Relaxed structures: NiClI

Sheets with different numbers of (0001) layers were taken from layered NiClI, stacked as in the bulk. Each sheet stands free in vacuum, and its atoms and in-plane lattice relaxed.

NiClI (R3m), spin-polarized, relaxed in rev-vdW-DF2 (VASP):
{"group": "R3m", "cell": {"a": 3.713, "c": 18.074}, "sites": [["Cl", "3a", 0, 0, 0.7416], ["I", "3a", 0, 0, 0.2523], ["Ni", "3a", 0, 0, 0.0061]]}

A sheet of NiClI (R3m), 1 layer, spin-polarized, relaxed in rev-vdW-DF2 (VASP):
3
Lattice="3.7092 0 0 -1.8546 3.2122 0 0 0 15.8191" pbc="T T F"
I 1.855 1.071 6.493
Ni 0 0 8.092
Cl 0 2.141 9.31

A sheet of NiClI (R3m), 2 layers, spin-polarized, relaxed in rev-vdW-DF2 (VASP):
6
Lattice="3.7055 0 0 -1.8527 3.209 0 0 0 21.8428" pbc="T T F"
I 1.853 1.07 6.457
Ni 0 0 8.053
Cl 0 2.139 9.286
I 0 0 12.551
Ni 0 2.139 14.145
Cl 1.853 1.07 15.368
